PdAuBi4Sb4 (C222)

PdAuBi4Sb4 was built from PdAuSn4Sb4 (C222; itself made from AuSn4 by substitution) by replacing Sn by Bi.

PBEsol: plane-wave DFT (VASP), gave the structure
MACE-MPA-0: machine-learned potential, relaxed for itself

Computing times, on virtual CPUs of a shared server
Method | k-points | One run
PBEsol (VASP) | 5×5×5 | 3.2 min on 1 CPU
LAK (VASP) | 5×5×5 | 3.1 min on 2 CPUs
MACE-MPA-0 | n/a | under 1 s on 1 CPU
One run is the wall time to compute the 10-atom cell from scratch, at fixed geometry with those k-points, plus any analysis of its bands, orbitals and charges, which differs between methods.

A machine-learned potential finds that this structure, once disturbed, distorts and gains at least 19 meV per atom. The density of states is a broadened average over interpolated bands, and can be 20% or more from the value at the Fermi level itself.

The crystal is orthorhombic (C222). Its primitive cell in fractional coordinates:
a, b, c = 6.999, 6.999, 6.672 Å; α, β, γ = 90°, 90°, 124.83°
Pd 0 0 0
Bi 0.9565 0.7004 0.6722
Bi 0.7004 0.9565 0.3278
Bi 0.2996 0.0435 0.3278
Bi 0.0435 0.2996 0.6722
Sb 0.4474 0.1808 0.8485
Sb 0.5526 0.8192 0.8485
Sb 0.8192 0.5526 0.1515
Sb 0.1808 0.4474 0.1515
Au 0.5 0.5 0.5

At 0 K, MACE-MPA-0 finds no imaginary vibration in a supercell of 80 atoms.

Property | PBEsol | MACE-MPA-0
Formation energy (eV/atom) | −0.026 | −0.034
Volume per atom (Å³) | 26.83 | 28.21
Bulk modulus (GPa) | n/a | 57
Density of states at E_F (states/eV per atom) | 0.54 | n/a

It has no band gap in PBEsol.